Magnetic moments of NdV8Pd4 (I4/mmm)

The starting structure is that of CaCu4Al8 (I4/mmm), with Ca replaced by Nd, Al replaced by V, and Cu replaced by Pd.

Method
VASP relaxed the atoms and the lattice in PBE, with PBE PAW potentials (V_pv, Pd, Nd_3), a 520 eV cutoff, Gaussian smearing of 0.1 eV and 6×6×6 k-points along the computed cell's own vectors. The spins are collinear and spin–orbit coupling is left out, so no moment has an orbital part. An atom's moment is the part within a sphere round it, so the atoms' moments needn't add up to the cell's.

Computing times, on virtual CPUs of a shared Intel Xeon server
Method | k-points | Work | Runs | Total CPU time
PBE (VASP) | 6×6×6 | 1 cell of 13 atoms, relaxed | 7 | 16 h
A total includes any relaxation, mostly from another method's geometry, and further runs for band edges, spin states, other properties or references, whose cells and meshes can differ.

The 4f electrons of Nd are frozen in the core, as in Nd³⁺, so no computed moment includes theirs. By Hund's rules the free ion has 3.27 μB, from spin and orbit together, and a crystal's field can lower that. The PBE formation energy is against the pure elements, each relaxed by the same method, and has no fitted corrections. In a test on known compounds, such values lay typically 0.05 eV per atom from measured enthalpies, and over 0.18 in one case of ten. It doesn't show whether the crystal is stable against other compounds.

Structure
The crystal is tetragonal (I4/mmm). Its 13-atom cell in fractional coordinates:
a, b, c = 6.786, 6.786, 6.786 Å; α, β, γ = 98.67°, 98.67°, 134.31°
V 0 0.3742 0.3742
V 0.3742 0 0.3742
V 0.6258 0 0.6258
V 0 0.6258 0.6258
V 0.5 0.2718 0.7718
V 0.2718 0.5 0.7718
V 0.7282 0.5 0.2282
V 0.5 0.7282 0.2282
Pd 0.5 0.5 0.5
Pd 0.5 0 0
Pd 0 0.5 0
Pd 0 0 0.5
Nd 0 0 0

Spin moments in μB, without the 4f electrons of Nd, in the same order of atoms:
PBE: 0.00 0.00 0.00 0.00 0.00 0.00 0.00 0.00 0.00 0.00 0.00 0.00 0.00

Results
Property | Method and value
Net spin moment of the 13-atom cell, without the 4f electrons of Nd | PBE gives 0.00 μB
Formation energy | PBE gives −0.054 eV/atom
Volume | PBE gives 15.85 Å³ per atom

In PBE the state given has no atom with a moment of 0.1 μB or more, and no gap or one of under 0.1 eV. Its spins started with sizes of 2.5 μB on V. The crystal was first relaxed from a start with parallel spins, and two other patterns of signs were then tried at that geometry. Both ended with much the same moments as the first. An order that wasn't tried may lie lower. The relaxation kept the symmetry of the atoms and their starting spins. Any distortions of under 0.02 Å were then averaged out.